Relaxed structures from a DFT study of Zr on Ge's site in GeSi (F-43m); ordered model, neutral, Zr relaxed off the site

They can include metastable forms, forms that only their symmetry keeps from distorting, and reference structures, such as a clean host or a free molecule. Many lattices were held, and may come from another functional.

A supercell with the defect (31 Ge, 32 Si and 1 Zr atoms), relaxed in r2SCAN:
64
Lattice="0 11.1066 0 -11.1066 0 0 0 0 11.1066" pbc="T T T"
Zr -10.573 10.57 0.533
Si -4.174 1.408 1.384
Si -9.667 1.657 1.439
Si -6.921 4.207 1.391
Si -1.41 4.171 1.384
Si -4.209 6.919 1.391
Si -9.745 6.97 1.362
Si -6.973 9.743 1.362
Si -1.66 9.665 1.439
Ge -2.864 0.032 2.843
Ge -8.34 0.06 2.767
Ge -5.557 2.794 2.775
Ge -0.033 2.862 2.843
Ge -8.346 5.584 2.76
Ge -2.796 5.555 2.775
Ge -5.585 8.344 2.76
Ge -0.063 8.338 2.766
Si -9.745 9.743 4.134
Si -6.923 1.403 4.183
Si -1.395 1.393 4.176
Si -9.715 4.207 4.186
Si -4.161 4.158 4.182
Si -6.95 6.948 4.156
Si -1.405 6.921 4.183
Si -4.209 9.713 4.186
Ge -8.331 2.794 5.55
Ge -5.558 5.556 5.548
Ge -8.346 8.344 5.521
Ge -2.796 8.329 5.55
Ge -5.528 0.011 5.579
Ge -0.007 0.005 5.556
Ge -2.772 2.77 5.581
Ge -0.013 5.526 5.579
Si -9.723 1.408 6.933
Si -6.924 4.158 6.946
Si -9.715 6.919 6.897
Si -4.161 6.922 6.946
Si -6.921 9.714 6.897
Si -1.41 9.72 6.933
Si -4.109 1.363 6.997
Si -1.365 4.107 6.997
Ge -8.264 0.032 8.243
Ge -0.033 8.261 8.243
Ge -5.525 2.77 8.334
Ge -2.772 5.524 8.334
Ge -8.331 5.555 8.31
Ge -5.557 8.329 8.311
Ge -2.678 0.011 8.428
Ge -0.014 2.676 8.428
Si -9.667 9.665 9.446
Si -6.931 1.393 9.712
Si -4.109 4.107 9.741
Si -9.723 4.171 9.696
Si -6.924 6.921 9.701
Si -1.395 6.929 9.712
Si -4.174 9.72 9.696
Si -1.127 1.125 9.979
Ge -8.34 8.338 11.044
Ge -5.55 0.005 11.1
Ge -2.678 2.676 11.092
Ge -8.264 2.862 11.073
Ge -5.528 5.526 11.094
Ge -0.007 5.548 11.099
Ge -2.864 8.261 11.073

A supercell with the defect (107 Ge, 108 Si and 1 Zr atoms), relaxed in r2SCAN:
216
Lattice="0 16.6599 0 -16.6599 0 0 0 0 16.6599" pbc="T T T"
Ge -16.655 5.549 0.005
Ge -5.521 5.521 0.002
Ge -5.549 16.655 0.005
Zr -16.144 16.145 0.515
Si -9.716 1.392 1.387
Si -4.174 1.403 1.391
Si -15.221 1.671 1.439
Si -12.444 4.219 1.393
Si -6.944 4.169 1.391
Si -1.404 4.173 1.391
Si -15.272 6.945 1.388
Si -4.17 6.944 1.391
Si -9.708 6.961 1.392
Si -12.505 9.731 1.382
Si -6.962 9.707 1.392
Si -1.393 9.715 1.387
Si -4.22 12.444 1.393
Si -15.296 12.521 1.364
Si -9.731 12.504 1.382
Si -1.671 15.221 1.439
Si -12.522 15.296 1.364
Si -6.945 15.272 1.388
Ge -8.331 0.003 2.776
Ge -13.903 0.058 2.756
Ge -11.097 2.789 2.774
Ge -5.562 2.784 2.78
Ge -13.879 5.566 2.78
Ge -8.33 5.561 2.777
Ge -2.783 5.563 2.78
Ge -11.112 8.344 2.772
Ge -5.56 8.331 2.777
Ge -0.002 8.332 2.776
Ge -13.897 11.13 2.762
Ge -8.343 11.112 2.772
Ge -2.789 11.098 2.774
Ge -11.129 13.898 2.762
Ge -5.565 13.88 2.78
Ge -0.057 13.904 2.756
Ge -2.874 0.028 2.858
Ge -0.027 2.874 2.858
Si -15.296 15.296 4.139
Si -12.495 1.41 4.166
Si -6.947 1.391 4.17
Si -1.398 1.397 4.177
Si -15.268 4.219 4.216
Si -9.714 4.171 4.172
Si -4.169 4.169 4.168
Si -6.942 6.941 4.172
Si -1.391 6.947 4.17
Si -12.495 6.954 4.166
Si -15.278 9.731 4.156
Si -9.724 9.724 4.165
Si -4.172 9.713 4.172
Si -12.505 12.504 4.156
Si -6.955 12.494 4.166
Si -1.411 12.494 4.166
Si -9.731 15.278 4.156
Si -4.22 15.267 4.216
Ge -13.887 8.344 5.547
Ge -11.114 11.114 5.546
Ge -13.897 13.898 5.53
Ge -8.343 13.888 5.547
Ge -11.108 0.009 5.551
Ge -5.586 0.006 5.585
Ge -0.009 0.01 5.556
Ge -13.886 2.789 5.562
Ge -8.327 2.783 5.56
Ge -2.784 2.785 5.563
Ge -11.107 5.562 5.553
Ge -5.553 5.554 5.561
Ge -0.005 5.587 5.585
Ge -8.333 8.333 5.552
Ge -2.782 8.327 5.56
Ge -5.561 11.107 5.553
Ge -0.009 11.109 5.551
Ge -2.789 13.886 5.562
Si -15.274 1.392 6.944
Si -9.713 1.392 6.947
Si -12.488 4.171 6.947
Si -9.717 6.943 6.944
Si -12.496 9.724 6.936
Si -6.944 9.716 6.944
Si -1.393 9.713 6.947
Si -15.278 12.504 6.929
Si -9.724 12.495 6.936
Si -4.172 12.488 6.947
Si -12.505 15.278 6.929
Si -1.393 15.273 6.944
Si -4.17 1.389 6.951
Si -6.936 4.163 6.953
Si -1.39 4.169 6.951
Si -4.163 6.935 6.953
Si -15.269 6.961 6.953
Si -6.962 15.268 6.953
Ge -13.883 0.003 8.328
Ge -8.32 0.006 8.34
Ge -2.777 0.002 8.335
Ge -11.1 2.783 8.333
Ge -5.546 2.777 8.347
Ge -0.001 2.778 8.335
Ge -2.777 5.546 8.347
Ge -13.882 5.561 8.329
Ge -8.327 5.555 8.333
Ge -11.107 8.333 8.327
Ge -5.554 8.327 8.333
Ge -0.005 8.32 8.34
Ge -13.887 11.112 8.316
Ge -8.333 11.108 8.327
Ge -2.782 11.1 8.333
Ge -11.112 13.888 8.316
Ge -5.56 13.882 8.329
Ge -0.002 13.884 8.328
Si -12.491 1.391 9.713
Si -6.92 1.382 9.74
Si -1.385 1.385 9.727
Si -15.269 4.169 9.716
Si -9.707 4.163 9.725
Si -4.152 4.152 9.743
Si -12.489 6.941 9.719
Si -6.936 6.936 9.724
Si -1.383 6.92 9.74
Si -15.269 9.707 9.699
Si -9.717 9.716 9.716
Si -4.163 9.707 9.725
Si -12.495 12.494 9.706
Si -6.942 12.488 9.719
Si -1.391 12.49 9.713
Si -15.272 15.272 9.715
Si -9.708 15.268 9.699
Si -4.17 15.269 9.716
Ge -11.074 0.006 11.073
Ge -5.521 -0.002 11.139
Ge -13.879 2.784 11.097
Ge -8.313 2.777 11.114
Ge -2.761 2.762 11.137
Ge -16.658 5.521 11.139
Ge -5.546 5.546 11.114
Ge -11.098 5.554 11.106
Ge -13.882 8.331 11.099
Ge -8.327 8.327 11.105
Ge -2.777 8.313 11.114
Ge -11.107 11.107 11.098
Ge -5.553 11.099 11.106
Ge -0.005 11.075 11.073
Ge -13.879 13.88 11.094
Ge -8.33 13.882 11.099
Ge -2.783 13.88 11.097
Ge -16.655 16.655 11.11
Si -15.268 12.444 12.441
Si -12.444 15.267 12.441
Si -15.269 1.403 12.487
Si -9.709 1.389 12.491
Si -12.493 4.169 12.491
Si -6.918 4.152 12.508
Si -15.269 6.944 12.49
Si -9.707 6.935 12.497
Si -4.152 6.917 12.508
Si -12.488 9.713 12.489
Si -6.936 9.707 12.497
Si -1.39 9.708 12.491
Si -9.714 12.488 12.489
Si -4.169 12.492 12.491
Si -6.944 15.269 12.49
Si -1.404 15.269 12.487
Si -4.106 1.357 12.555
Si -1.358 4.105 12.555
Ge -13.801 0.028 13.786
Ge -0.027 13.802 13.786
Ge -8.325 0.002 13.882
Ge -11.096 2.785 13.875
Ge -5.522 2.762 13.898
Ge -8.313 5.546 13.883
Ge -2.761 5.523 13.898
Ge -13.879 5.563 13.876
Ge -11.1 8.327 13.877
Ge -5.546 8.313 13.883
Ge -0.001 8.325 13.882
Ge -13.886 11.098 13.871
Ge -8.327 11.1 13.877
Ge -2.784 11.097 13.875
Ge -11.097 13.886 13.871
Ge -5.562 13.88 13.876
Ge -2.676 0.003 13.983
Ge -0.002 2.677 13.983
Si -15.221 15.221 14.989
Si -12.495 12.494 15.249
Si -12.484 1.397 15.263
Si -6.934 1.385 15.275
Si -4.106 4.105 15.303
Si -15.269 4.173 15.257
Si -9.709 4.169 15.271
Si -12.491 6.947 15.269
Si -6.92 6.92 15.278
Si -1.385 6.933 15.275
Si -15.274 9.715 15.267
Si -9.713 9.713 15.268
Si -4.17 9.708 15.271
Si -6.947 12.49 15.269
Si -1.398 12.483 15.263
Si -9.716 15.273 15.267
Si -4.174 15.269 15.257
Si -1.134 1.133 15.527
Ge -13.801 2.874 16.632
Ge -2.874 13.802 16.632
Ge -13.903 13.904 16.602
Ge -11.103 0.01 16.65
Ge -2.676 2.677 16.657
Ge -8.325 2.778 16.658
Ge -11.074 5.587 16.654
Ge -13.883 8.332 16.657
Ge -8.32 8.32 16.654
Ge -2.777 8.325 16.658
Ge -11.108 11.109 16.65
Ge -5.586 11.075 16.654
Ge -0.009 11.104 16.65
Ge -8.331 13.884 16.657

A supercell with the defect (31 Ge, 32 Si and 1 Zr atoms), relaxed in HSE06 with r2SCAN's correction to the forces for the k-mesh:
64
Lattice="0 11.0927 0 -11.0927 0 0 0 0 11.0927" pbc="T T T"
Zr -10.556 10.556 0.537
Si -4.167 1.406 1.385
Si -9.658 1.657 1.435
Si -6.911 4.202 1.393
Si -1.408 4.165 1.385
Si -4.204 6.909 1.393
Si -9.732 6.963 1.363
Si -6.964 9.729 1.364
Si -1.659 9.654 1.439
Ge -2.858 0.033 2.843
Ge -8.329 0.062 2.763
Ge -5.547 2.792 2.773
Ge -0.032 2.859 2.842
Ge -2.79 5.548 2.773
Ge -8.333 5.579 2.758
Ge -5.576 8.335 2.758
Ge -0.062 8.329 2.764
Si -9.732 9.729 4.13
Si -6.914 1.401 4.18
Si -1.391 1.39 4.175
Si -9.702 4.202 4.183
Si -4.154 4.152 4.18
Si -6.941 6.939 4.154
Si -1.403 6.911 4.181
Si -4.203 9.701 4.184
Ge -8.318 2.792 5.544
Ge -5.549 5.55 5.543
Ge -8.334 8.336 5.515
Ge -2.79 8.32 5.545
Ge -5.519 0.012 5.574
Ge -0.003 0.004 5.552
Ge -2.766 2.767 5.576
Ge -0.011 5.519 5.574
Si -9.709 1.406 6.927
Si -6.915 4.153 6.94
Si -9.702 6.91 6.891
Si -4.154 6.913 6.94
Si -6.911 9.7 6.891
Si -1.408 9.707 6.928
Si -4.102 1.36 6.993
Si -1.361 4.1 6.993
Ge -8.248 0.034 8.233
Ge -0.032 8.251 8.234
Ge -5.515 2.768 8.325
Ge -8.319 5.549 8.301
Ge -2.766 5.517 8.326
Ge -5.547 8.32 8.301
Ge -2.669 0.013 8.422
Ge -0.011 2.672 8.421
Si -9.658 9.659 9.435
Si -6.919 1.39 9.703
Si -4.102 4.101 9.733
Si -9.709 4.165 9.687
Si -6.915 6.913 9.691
Si -1.391 6.918 9.704
Si -4.167 9.707 9.687
Si -1.119 1.119 9.974
Ge -8.329 8.33 11.031
Ge -5.54 0.004 11.088
Ge -2.669 2.671 11.08
Ge -8.248 2.86 11.06
Ge -5.519 5.519 11.081
Ge -0.003 5.541 11.088
Ge -2.858 8.25 11.061

A supercell with the defect (31 Ge, 32 Si and 1 Zr atoms), relaxed in PBEsol with r2SCAN's correction to the forces for the k-mesh:
64
Lattice="0 11.1205 0 -11.1205 0 0 0 0 11.1205" pbc="T T T"
Zr -10.521 10.522 0.599
Si -4.178 1.417 1.383
Si -9.712 1.664 1.409
Si -6.932 4.216 1.399
Si -1.418 4.177 1.383
Si -4.217 6.931 1.399
Si -9.763 6.994 1.359
Si -1.665 9.711 1.409
Si -6.995 9.762 1.359
Ge -2.872 0.041 2.849
Ge -8.36 0.078 2.76
Ge -5.563 2.801 2.781
Ge -0.039 2.873 2.849
Ge -8.361 5.603 2.758
Ge -2.8 5.565 2.781
Ge -5.602 8.362 2.758
Ge -0.077 8.361 2.76
Si -9.763 9.762 4.126
Si -6.929 1.404 4.192
Si -1.397 1.396 4.184
Si -9.723 4.216 4.189
Si -4.164 4.163 4.193
Si -1.405 6.928 4.192
Si -6.961 6.96 4.161
Si -4.217 9.722 4.189
Ge -8.361 8.362 5.518
Ge -5.524 0.013 5.595
Ge -0.006 0.007 5.564
Ge -8.338 2.801 5.556
Ge -2.773 2.774 5.594
Ge -0.012 5.525 5.595
Ge -5.567 5.568 5.553
Ge -2.8 8.34 5.556
Si -9.739 1.417 6.944
Si -9.723 6.931 6.904
Si -6.932 9.722 6.904
Si -1.418 9.738 6.944
Si -4.096 1.359 7.025
Si -1.361 4.095 7.025
Si -6.928 4.163 6.957
Si -4.164 6.927 6.957
Ge -8.27 0.041 8.247
Ge -0.039 8.271 8.247
Ge -5.525 2.774 8.347
Ge -2.773 5.526 8.347
Ge -8.338 5.565 8.319
Ge -5.563 8.34 8.319
Ge -2.646 0.022 8.473
Ge -0.021 2.648 8.473
Si -9.712 9.711 9.457
Si -6.938 1.396 9.725
Si -9.739 4.177 9.703
Si -6.929 6.928 9.717
Si -1.397 6.937 9.725
Si -4.178 9.738 9.703
Si -4.096 4.095 9.761
Si -1.048 1.047 10.073
Ge -8.36 8.361 11.042
Ge -5.555 0.007 11.114
Ge -2.646 2.648 11.098
Ge -8.27 2.873 11.08
Ge -5.524 5.525 11.107
Ge -0.006 5.556 11.114
Ge -2.872 8.271 11.08
